Sr2AlVO6 (Fm-3m)

Sr2AlVO6 was derived from Sr2InTaO6 (Fm-3m) by replacing Ta by V, then replacing In by Al.

The geometry is from PBEsol (VASP, 520 eV cutoff) under symmetry constraints. Values from the machine-learned potential CHGNet 0.3.0 follow a separate relaxation.

Computing times, on virtual CPUs of a shared server
Method | k-points | One run
PBEsol (VASP) | 7×7×7 | 84 s on 1 CPU
TPSS (VASP) | 7×7×7 | 3.8 min on 1 CPU
CHGNet 0.3.0 | n/a | under 1 s on 1 CPU
One run is the wall time to compute the 10-atom cell from scratch, at fixed geometry with those k-points, plus any analysis of its bands, orbitals and charges, which differs between methods.

The crystal is cubic (Fm-3m). Its primitive cell in fractional coordinates:
a, b, c = 5.358, 5.358, 5.358 Å; α, β, γ = 60°, 60°, 60°
O 0.7481 0.7481 0.2519
O 0.2519 0.7481 0.2519
O 0.7481 0.2519 0.2519
O 0.2519 0.2519 0.7481
O 0.7481 0.2519 0.7481
O 0.2519 0.7481 0.7481
Sr 0.75 0.75 0.75
Sr 0.25 0.25 0.25
Al 0 0 0
V 0.5 0.5 0.5

Al has 6 O at 1.91 Å; V has 6 O at 1.88 Å.

At 0 K, CHGNet 0.3.0 finds no imaginary vibration in a supercell of 80 atoms.

Band gap (eV): PBEsol gives 1.24
Formation energy (eV/atom): PBEsol gives −2.976
Volume per atom (Å³): PBEsol gives 10.88, CHGNet 0.3.0 gives 11.34
Bulk modulus (GPa): CHGNet 0.3.0 gives 156
Harmonic-mean electron mass (m_e): PBEsol gives 1.181
Harmonic-mean hole mass (m_e): PBEsol gives 1.05

In PBEsol the gap is indirect; the valence edge is mainly O p; the conduction edge is mainly V d.